Relaxed structures: Ag

The amount of Au in Ag was varied, by putting it in place of one Ag atom (site 1 of 2) in cells of 27, 12 and 6 atoms. In each cell the atoms and the lattice relaxed.

Ag (R-3m), relaxed in SCAN (VASP):
{"group": "R-3m", "cell": {"a": 2.89, "c": 21.17}, "sites": [["Ag", "3a", 0, 0, 0], ["Ag", "6c", 0, 0, 0.2222]]}

Au substituting for Ag (site 1 of 2) in Ag (R-3m), 3.7% Au, relaxed in r2SCAN (VASP):
{"group": "C2/m", "cell": {"a": 14.44, "b": 8.651, "c": 9.811, "beta": 130.29}, "sites": [["Ag", "4g", 0, 0.3337, 0], ["Ag", "4i", 0.0373, 0, 0.741], ["Ag", "4i", 0.1294, 0.5, 0.5918], ["Ag", "4i", 0.1662, 0.5, 0.3331], ["Ag", "4i", 0.2035, 0.5, 0.0743], ["Ag", "8j", 0.0375, 0.3336, 0.7408], ["Ag", "8j", 0.1297, 0.1665, 0.5924], ["Ag", "8j", 0.1669, 0.167, 0.3339], ["Ag", "8j", 0.2038, 0.1667, 0.0743], ["Au", "2a", 0, 0, 0]]}

Au substituting for Ag (site 1 of 2) in Ag (R-3m), 3.7% Au, relaxed in PBEsol (VASP):
{"group": "C2/m", "cell": {"a": 14.258, "b": 8.557, "c": 9.684, "beta": 130.49}, "sites": [["Ag", "4g", 0, 0.3337, 0], ["Ag", "4i", 0.0365, 0, 0.7397], ["Ag", "4i", 0.1302, 0.5, 0.5932], ["Ag", "4i", 0.1665, 0.5, 0.3334], ["Ag", "4i", 0.2031, 0.5, 0.0733], ["Ag", "8j", 0.0367, 0.3336, 0.7397], ["Ag", "8j", 0.1302, 0.1666, 0.5935], ["Ag", "8j", 0.1668, 0.167, 0.3337], ["Ag", "8j", 0.2031, 0.1667, 0.0729], ["Au", "2a", 0, 0, 0]]}

Au substituting for Ag (site 1 of 2) in Ag (R-3m), 8.33% Au, relaxed in r2SCAN (VASP):
{"group": "R-3m", "cell": {"a": 5.817, "c": 21.336}, "sites": [["Ag", "6c", 0, 0, 0.2218], ["Ag", "9e", 0, 0.5, 0], ["Ag", "18h", 0.0005, 0.5002, 0.2222], ["Au", "3a", 0, 0, 0]]}

Au substituting for Ag (site 1 of 2) in Ag (R-3m), 8.33% Au, relaxed in PBEsol (VASP):
{"group": "R-3m", "cell": {"a": 5.739, "c": 21.053}, "sites": [["Ag", "6c", 0, 0, 0.2221], ["Ag", "9e", 0, 0.5, 0], ["Ag", "18h", 0.0003, 0.5001, 0.2222], ["Au", "3a", 0, 0, 0]]}

Au substituting for Ag (site 1 of 2) in Ag (R-3m), 16.7% Au, relaxed in r2SCAN (VASP):
6
Lattice="2.8867 0 0 -1.4434 -2.5 0 -1.4434 0.8333 -14.4219" pbc="T T T"
Ag -1.443 -0.833 -11.998
Ag 0 -1.667 -9.61
Ag -1.443 -0.833 -7.211
Ag 0 0 -4.812
Ag 1.443 -0.833 -2.424
Au 0 0 0

Au substituting for Ag (site 1 of 2) in Ag (R-3m), 16.7% Au, relaxed in PBEsol (VASP):
6
Lattice="2.8519 0 0 -1.4259 -2.4698 0 -1.4259 0.8233 -14.2085" pbc="T T T"
Ag -1.426 -0.823 -11.822
Ag 0 -1.647 -9.466
Ag -1.426 -0.823 -7.104
Ag 0 0 -4.742
Ag 1.426 -0.823 -2.386
Au 0 0 0

Au substituting for Ag (site 1 of 2) in Ag (R-3m), 16.7% Au, relaxed in SCAN (VASP):
6
Lattice="2.8679 0 0 -1.434 -2.4837 0 -1.434 0.8279 -14.3194" pbc="T T T"
Ag -1.434 -0.828 -11.905
Ag 0 -1.656 -9.532
Ag -1.434 -0.828 -7.16
Ag 0 0 -4.787
Ag 1.434 -0.828 -2.415
Au 0 0 0
